Relaxed structures: BeNi

One point defect at a time was put into strained BeNi: Be-on-Ni antisite; H interstitial. The perfect cell has 32 atoms. Its lattice was held, and the atoms relaxed.

BeNi (P4/mmm), under -0.8% of biaxial strain in the (001) plane, relaxed in PBEsol (VASP):
{"group": "P4/mmm", "cell": {"a": 2.563, "c": 2.618}, "sites": [["Be", "1a", 0, 0, 0], ["Ni", "1d", 0.5, 0.5, 0.5]]}

A neutral Be-on-Ni antisite in BeNi (P4/mmm), under -0.8% of biaxial strain in the (001) plane, 32-atom cell, relaxed in PBEsol (VASP):
{"group": "I4/mmm", "cell": {"a": 7.249, "c": 10.472}, "sites": [["Be", "2b", 0, 0, 0.5], ["Be", "16n", 0, 0.2492, 0.1242], ["Be", "16n", 0, 0.2503, 0.3744], ["Ni", "2a", 0, 0, 0], ["Ni", "4c", 0, 0.5, 0], ["Ni", "4d", 0, 0.5, 0.25], ["Ni", "4e", 0, 0, 0.2513], ["Ni", "8f", 0.25, 0.25, 0.25], ["Ni", "8h", 0.2469, 0.2469, 0.5]]}

A neutral H interstitial in BeNi (P4/mmm), under -0.8% of biaxial strain in the (001) plane, 32-atom cell, relaxed in PBEsol (VASP):
{"group": "Fmm2", "cell": {"a": 10.252, "b": 10.472, "c": 10.252}, "sites": [["Be", "8c", 0, 0.1258, 0.3735], ["Be", "8c", 0, 0.1258, 0.8729], ["Be", "8c", 0, 0.1265, 0.6232], ["Be", "8c", 0, 0.1446, 0.1232], ["Be", "16e", 0.2497, 0.1258, 0.6232], ["Be", "16e", 0.25, 0.1218, 0.3732], ["H", "4a", 0, 0, 0.123], ["Ni", "8d", 0.1236, 0, 0.2468], ["Ni", "8d", 0.1236, 0, 0.9996], ["Ni", "8d", 0.1247, 0, 0.4985], ["Ni", "8d", 0.1247, 0, 0.7479], ["Ni", "16e", 0.1267, 0.2487, 0.4964], ["Ni", "16e", 0.1267, 0.2487, 0.7499]]}
